Relaxed structures: Zr2Rh4AlSb

Biaxial strain was applied to Zr2Rh4AlSb in the (0001) plane. Positive strain is tensile. Indices refer to the conventional cell of the ordered crystal (R-3m). The atoms and the rest of the lattice relaxed, so that the only stress is the imposed one.

Zr2Rh4AlSb (R-3m), unstable to distortion according to a learned potential, relaxed in PBEsol:
{"group": "R-3m", "cell": {"a": 4.463, "c": 22.546}, "sites": [["Al", "3a", 0, 0, 0], ["Rh", "6c", 0, 0, 0.1122], ["Rh", "6c", 0, 0, 0.3699], ["Sb", "3b", 0, 0, 0.5], ["Zr", "6c", 0, 0, 0.2514]]}

Zr2Rh4AlSb (R-3m), -2% biaxial strain in the (0001) plane, relaxed in r2SCAN:
{"group": "R-3m", "cell": {"a": 4.396, "c": 23.358}, "sites": [["Al", "3a", 0, 0, 0], ["Rh", "6c", 0, 0, 0.1109], ["Rh", "6c", 0, 0, 0.368], ["Sb", "3b", 0, 0, 0.5], ["Zr", "6c", 0, 0, 0.2524]]}

Zr2Rh4AlSb (R-3m), -2% biaxial strain in the (0001) plane, relaxed in PBEsol:
{"group": "R-3m", "cell": {"a": 4.374, "c": 23.126}, "sites": [["Al", "3a", 0, 0, 0], ["Rh", "6c", 0, 0, 0.1118], ["Rh", "6c", 0, 0, 0.3686], ["Sb", "3b", 0, 0, 0.5], ["Zr", "6c", 0, 0, 0.252]]}

Zr2Rh4AlSb (R-3m), -1% biaxial strain in the (0001) plane, relaxed in r2SCAN:
{"group": "R-3m", "cell": {"a": 4.441, "c": 23.048}, "sites": [["Al", "3a", 0, 0, 0], ["Rh", "6c", 0, 0, 0.1111], ["Rh", "6c", 0, 0, 0.3687], ["Sb", "3b", 0, 0, 0.5], ["Zr", "6c", 0, 0, 0.252]]}

Zr2Rh4AlSb (R-3m), -1% biaxial strain in the (0001) plane, relaxed in PBEsol:
{"group": "R-3m", "cell": {"a": 4.419, "c": 22.825}, "sites": [["Al", "3a", 0, 0, 0], ["Rh", "6c", 0, 0, 0.112], ["Rh", "6c", 0, 0, 0.3693], ["Sb", "3b", 0, 0, 0.5], ["Zr", "6c", 0, 0, 0.2517]]}

Zr2Rh4AlSb (R-3m), +1% biaxial strain in the (0001) plane, relaxed in r2SCAN:
{"group": "R-3m", "cell": {"a": 4.53, "c": 22.496}, "sites": [["Al", "3a", 0, 0, 0], ["Rh", "6c", 0, 0, 0.1116], ["Rh", "6c", 0, 0, 0.3698], ["Sb", "3b", 0, 0, 0.5], ["Zr", "6c", 0, 0, 0.2514]]}

Zr2Rh4AlSb (R-3m), +1% biaxial strain in the (0001) plane, relaxed in PBEsol:
{"group": "R-3m", "cell": {"a": 4.508, "c": 22.288}, "sites": [["Al", "3a", 0, 0, 0], ["Rh", "6c", 0, 0, 0.1125], ["Rh", "6c", 0, 0, 0.3704], ["Sb", "3b", 0, 0, 0.5], ["Zr", "6c", 0, 0, 0.2512]]}

Zr2Rh4AlSb (R-3m), +2% biaxial strain in the (0001) plane, relaxed in r2SCAN:
{"group": "R-3m", "cell": {"a": 4.575, "c": 22.247}, "sites": [["Al", "3a", 0, 0, 0], ["Rh", "6c", 0, 0, 0.112], ["Rh", "6c", 0, 0, 0.3703], ["Sb", "3b", 0, 0, 0.5], ["Zr", "6c", 0, 0, 0.2511]]}

Zr2Rh4AlSb (R-3m), +2% biaxial strain in the (0001) plane, relaxed in PBEsol:
{"group": "R-3m", "cell": {"a": 4.553, "c": 22.045}, "sites": [["Al", "3a", 0, 0, 0], ["Rh", "6c", 0, 0, 0.1128], ["Rh", "6c", 0, 0, 0.3709], ["Sb", "3b", 0, 0, 0.5], ["Zr", "6c", 0, 0, 0.2509]]}

Zr2Rh4AlSb (R-3m), +2% biaxial strain in the (0001) plane, other dimensions held, relaxed in r2SCAN:
{"group": "R-3m", "cell": {"a": 4.575, "c": 22.762}, "sites": [["Al", "3a", 0, 0, 0], ["Rh", "6c", 0, 0, 0.1106], ["Rh", "6c", 0, 0, 0.3694], ["Sb", "3b", 0, 0, 0.5], ["Zr", "6c", 0, 0, 0.252]]}

Zr2Rh4AlSb (R-3m), +2% biaxial strain in the (0001) plane, other dimensions held, relaxed in PBEsol:
{"group": "R-3m", "cell": {"a": 4.553, "c": 22.546}, "sites": [["Al", "3a", 0, 0, 0], ["Rh", "6c", 0, 0, 0.1116], ["Rh", "6c", 0, 0, 0.3702], ["Sb", "3b", 0, 0, 0.5], ["Zr", "6c", 0, 0, 0.2516]]}
